Triclinic Bi2IBr5 from first principles

This crystal was modelled from YBr3 (R-3) by replacing Y by Bi, then replacing 16.7% of the Br by I in an ordered pattern.

r2SCAN+D3(BJ): meta-GGA DFT (our DFT code), gave the structure
HSE06+D3(BJ): hybrid DFT (our DFT code), relaxed for itself
rVV10: plane-wave DFT (our DFT code), relaxed for itself

Computing times, on virtual CPUs of a shared AMD EPYC server
Method | k-points | One run
r2SCAN+D3(BJ) (our DFT code) | 4×4×4 | 88 s on 1 CPU
rVV10 (our DFT code) | 4×4×4 | 62 s on 1 CPU
r2SCAN (VASP) | 4×4×4 | not given
SCAN+rVV10 (VASP) | 4×4×4 | not given
HISS (our DFT code) | 2×2×2 | 57 s on 1 CPU
HSE06+D3(BJ) (our DFT code) | 2×2×2 | 45 s on 1 CPU
One run is the wall time to compute the 8-atom cell from scratch, at fixed geometry with those k-points, plus any analysis of its bands, orbitals and charges, which differs between methods. Semilocal runs correct the energies, forces and stresses of HSE06+D3(BJ) (our DFT code) for a coarse k-mesh, and a single run's time leaves them out.

Spin-orbit coupling is left out of the properties listed below, though the crystal holds Bi and I. The formation energy's elemental references include the Br2 molecule and the I2 molecule. HSE06+D3(BJ) (our DFT code): In tests on layered crystals, this functional made a layer's own lattice about 1% too small, and put the layers about 3% too close. The HSE06+D3(BJ) k-mesh is coarse, which can put its gap about 0.05 eV off.

Property | r2SCAN+D3(BJ) | HSE06+D3(BJ) | rVV10
Band gap (eV) | 3.01 | 3.40 | 2.33
Formation energy (eV/atom) | −0.992 | −0.955 | −0.986
Volume per atom (Å³) | 37.12 | 34.97 | 36.68
Bulk modulus (GPa) | 11 | 14 | 13
Harmonic-mean electron mass (m_e) | 0.697 | 0.608 | 0.592
Harmonic-mean hole mass (m_e) | n/a | 1.48 | n/a

In r2SCAN+D3(BJ) the gap is indirect; the valence edge is mainly Br p and I p; the conduction edge is mainly Bi p.

At 0 K, rVV10 finds no imaginary vibration at the zone centre. Its r2SCAN+D3(BJ) energy of mixing from BiBr3 and BiI3 in the R-3 structure is +3 meV/atom.

The crystal is triclinic (P1). Its primitive cell in POSCAR format:
Bi2IBr5
1.0
3.5836 2.0615 6.5353
-3.6022 2.0872 6.5374
0.0129 -4.2381 6.5659
I Br Bi
1 5 2
Direct
0.9226 0.2649 0.5873
0.0716 0.7598 0.4173
0.2438 0.5773 0.9278
0.7553 0.414 0.0768
0.5859 0.9299 0.2335
0.4209 0.0583 0.7607
0.8334 0.83 0.8332
0.1665 0.1659 0.1633

Bi has 5 Br at 2.85 to 2.92 and 1 I at 3.04 to 3.07 Å.